Computed properties of Y3Sc2GaSe6 (Cm)

This crystal was derived from YScSe2 (R3m) by replacing 33.3% of the Sc by Ga in an ordered pattern.

How was it computed?
We optimised the atoms and lattice with plane-wave r2SCAN in our DFT code, keeping the symmetry. For comparison we relaxed it with the hybrid HSE06 (our DFT code) and PBEsol (our DFT code).

Computing times, on virtual CPUs of a shared AMD EPYC server
Method | k-points | One run
r2SCAN (our DFT code) | 5×5×4 | 2 min on 1 CPU
PBEsol (our DFT code) | 5×5×4 | 72 s on 1 CPU
r2SCAN (our DFT code, second run) | 5×5×4 | 88 s on 1 CPU
MS0 (VASP) | 5×5×4 | not given
HSE06 (our DFT code) | 5×5×4 | 94 s on 6 CPUs
One run is the wall time to compute the 12-atom cell from scratch, at fixed geometry with those k-points, plus any analysis of its bands, orbitals and charges, which differs between methods.

HSE06 tends to make a metal's bands too wide and its moments too large, so a GGA is often nearer to measurement. The density of states is a broadened average over interpolated bands, and can be 20% or more from the value at the Fermi level itself.

What does the calculation predict?
Property | r2SCAN | HSE06 | PBEsol
Formation energy (eV/atom) | −1.698 | −1.662 | −1.557
Volume per atom (Å³) | 23.10 | 22.93 | 22.15
Bulk modulus (GPa) | 67 | n/a | 71
Density of states within 0.4 eV of E_F (states/eV per atom) | 0.47 | 0.39 | 0.47
Shear modulus (GPa) | 41 | n/a | 42
Debye temperature from elasticity (K) | 321 | n/a | 322

It has no band gap in r2SCAN, and the states at the Fermi level are mainly Y d and Sc d. It has none in HSE06 either.

What is known of its stability?
At 0 K, PBEsol finds no imaginary vibration at the zone centre. Its r2SCAN energy of mixing from YScSe2 and YGaSe2 in the R3m structure is +19 meV/atom.

Where are the atoms?
data_Y3Sc2GaSe6
_symmetry_space_group_name_H-M 'Cm'
_symmetry_Int_Tables_number 8
_cell_length_a 6.846
_cell_length_b 11.847
_cell_length_c 7.207
_cell_angle_alpha 90
_cell_angle_beta 108.48
_cell_angle_gamma 90
loop_
_atom_site_label
_atom_site_fract_x
_atom_site_fract_y
_atom_site_fract_z
Ga1 0.8324 0 0.5003
Sc1 0.3228 0.168 0.4662
Se1 0.4206 0.3352 0.2551
Se2 0.413 0 0.2545
Se3 0.2624 0 0.7218
Se4 0.2316 0.32 0.7252
Y1 0.987 0 0.9823
Y2 0.0019 0.3369 0.9967